Crystal record: Ta3W5 (Pmm2)

Ta3W5 was derived from Nb3W5 (Pmm2; itself made from W by substitution) by replacing Nb by Ta.

Method
Structure relaxed by r2SCAN in a DFT program. Relaxed separately: the hybrid HSE06.

Computing times, on virtual CPUs of a shared AMD EPYC server
Method | k-points | One run
r2SCAN | 8×8×8 | 3.2 min on 1 CPU
r2SCAN+SOC | 8×8×8 | 4.4 min on 6 CPUs
HSE06 | 7×7×7 | 3.1 min on 8 CPUs
One run is the wall time to compute the 8-atom cell from scratch, at fixed geometry with those k-points, plus any analysis of its bands, orbitals and charges, which differs between methods.

The resistivity is only the part that phonons cause in a perfect, ordered crystal, by the Boltzmann equation with harmonic phonons and no thermal expansion. In tests, half of 74 compounds measured 1.1 to 2 times r2SCAN's value, or 1.2 to 2.1 times PBEsol's, in part from their defects. A quarter measured more, carbides often several times as much, and a few about a third less than was computed. Spin-orbit coupling is left out, and can matter with Ta or W: in tests with Ta, W, Re, Ir and Pt, leaving it out put the resistivity 4 to 36% low. The mean over directions is the inverse of the mean conductivity, and is near a polycrystal's value. HSE06 tends to make a metal's bands too wide and its moments too large, so a GGA is often nearer to measurement.

Properties
Formation energy (eV/atom): r2SCAN gives 0.048, HSE06 gives 0.060
Volume per atom (Å³): r2SCAN gives 16.86, HSE06 gives 16.79
Resistivity from phonons at 300 K (mean over directions), in μΩ cm: r2SCAN gives 43.0

It has no band gap in r2SCAN, and the states at the Fermi level are mainly W d and Ta d. It has none in HSE06 either.

Stability
At 0 K, r2SCAN finds no imaginary vibration in a supercell of 64 atoms. In r2SCAN it is unstable against its elements.

Structure
data_Ta3W5
_symmetry_space_group_name_H-M 'Pmm2'
_symmetry_Int_Tables_number 25
_cell_length_a 5.122
_cell_length_b 5.137
_cell_length_c 5.125
_cell_angle_alpha 90
_cell_angle_beta 90
_cell_angle_gamma 90
loop_
_atom_site_label
_atom_site_fract_x
_atom_site_fract_y
_atom_site_fract_z
Ta1 0.5 0 0.2487
Ta2 0 0.2508 0.4972
W1 0.5 0 0.7501
W2 0.2504 0.5 0.0033
W3 0 0 0.995
W4 0.5 0.5 0.5053